Relaxed structures: InAlP2

One point defect at a time was put into InAlP2: In-on-Al antisite; P vacancy; In vacancy. The perfect cell has 32 atoms. Its lattice was held, and the atoms relaxed.

A neutral In-on-Al antisite in InAlP2 (P-4m2), 32-atom cell, relaxed in PBEsol (GPAW):
{"group": "I-42m", "cell": {"a": 11.336, "c": 11.323}, "sites": [["Al", "2a", 0, 0, 0], ["Al", "4c", 0, 0.5, 0], ["Al", "8i", 0.2478, 0.2478, 0.0003], ["In", "2b", 0, 0, 0.5], ["In", "16j", 0.0002, 0.2522, 0.2481], ["P", "8i", 0.1239, 0.1239, 0.1149], ["P", "8i", 0.1321, 0.1321, 0.6213], ["P", "16j", 0.1241, 0.3745, 0.3868]]}

A neutral P vacancy in InAlP2 (P-4m2), 32-atom cell, spin-polarized, relaxed in PBEsol (GPAW):
{"group": "Fmm2", "cell": {"a": 16.031, "b": 16.031, "c": 11.323}, "sites": [["Al", "8d", 0.1236, 0, 0.3763], ["Al", "8d", 0.1325, 0, 0.8704], ["Al", "16e", 0.1228, 0.2488, 0.375], ["In", "8c", 0, 0.0984, 0.6451], ["In", "8c", 0, 0.1281, 0.1247], ["In", "16e", 0.2491, 0.1262, 0.6214], ["P", "4a", 0, 0, 0.2584], ["P", "8b", 0.25, 0.25, 0.262], ["P", "8c", 0, 0.2415, 0.7563], ["P", "8d", 0.2456, 0, 0.2555], ["P", "16e", 0.1201, 0.1235, 0.4933], ["P", "16e", 0.1239, 0.1242, 0.9854]]}

A neutral In vacancy in InAlP2 (P-4m2), 32-atom cell, spin-polarized, relaxed in PBEsol (GPAW):
{"group": "I-42m", "cell": {"a": 11.336, "c": 11.323}, "sites": [["Al", "16j", 0.0006, 0.2463, 0.7462], ["In", "2b", 0, 0, 0.5], ["In", "4c", 0, 0.5, 0], ["In", "8i", 0.2338, 0.2338, 0.0014], ["P", "8i", 0.1046, 0.1046, 0.1376], ["P", "8i", 0.1321, 0.1321, 0.6275], ["P", "16j", 0.1238, 0.3718, 0.8635]]}
